Tetragonal WTeMo2O12 from first principles

This crystal was derived from WMoO6 (P4mm; itself made from WO3 by substitution) by replacing 50% of the W by Te in an ordered pattern.

Structure relaxed by PBE in the program VASP. Also run on that structure: the hybrid HSE06@PBE (GPAW) and rSCAN (VASP). Relaxed separately: the machine-learned potential SevenNet-l3i5.

Computing times, on virtual CPUs of a shared server
Method | k-points | One run
PBE (VASP) | 4×4×4 | not given
rSCAN (VASP) | 4×4×4 | not given
HSE06@PBE (GPAW) | 3×3×3 | 4.6 min on 6 CPUs
SevenNet-l3i5 | n/a | 1.6 s on 1 CPU
One run is the wall time to compute the 16-atom cell from scratch, at fixed geometry with those k-points, plus any analysis of its bands, orbitals and charges, which differs between methods.

A machine-learned potential finds that this structure, once disturbed, distorts and gains at least 17 meV per atom. Spin-orbit coupling is left out of the properties listed below, though the crystal holds Te and W.

Property | Method and value
Band gap (eV) | PBE gives 1.11, HSE06@PBE gives 2.72, rSCAN gives 1.31
Formation energy (eV/atom) | PBE gives −1.688
Volume per atom (Å³) | PBE gives 14.05, SevenNet-l3i5 gives 14.33

In PBE the gap is nearly direct in this ordered cell; the valence edge is mainly O p; the conduction edge is mainly Mo d and W d.

At 0 K, PBE finds it unstable, with imaginary vibration at the zone centre (down to 202i cm⁻¹).

The crystal is tetragonal (I4mm). Its primitive cell in extended XYZ format, in Å:
16
Lattice="-5.3786 0 -3.8845 5.3786 0 -3.8845 0 -5.3786 -3.8845" pbc="T T T"
O -2.689 -2.689 -5.872
O 2.689 -2.689 -5.852
O 0 0 -5.835
O 0 0 -1.951
O 1.336 -1.336 -3.908
O -4.044 -1.335 -3.919
O 1.336 -4.042 -3.908
O 1.335 -4.044 -7.803
O -1.336 -4.042 -7.793
O -1.335 -4.044 -3.919
O 4.042 -1.336 -3.908
O -1.335 -1.335 -3.919
Mo 0 0 -7.56
Mo 0 0 -3.676
Te -2.689 -2.689 -3.932
W 2.689 -2.689 -3.934

Te has 6 O at 1.92 to 1.96 Å; Mo has 6 O at 1.73 to 2.16 Å; W has 6 O at 1.91 to 1.95 Å.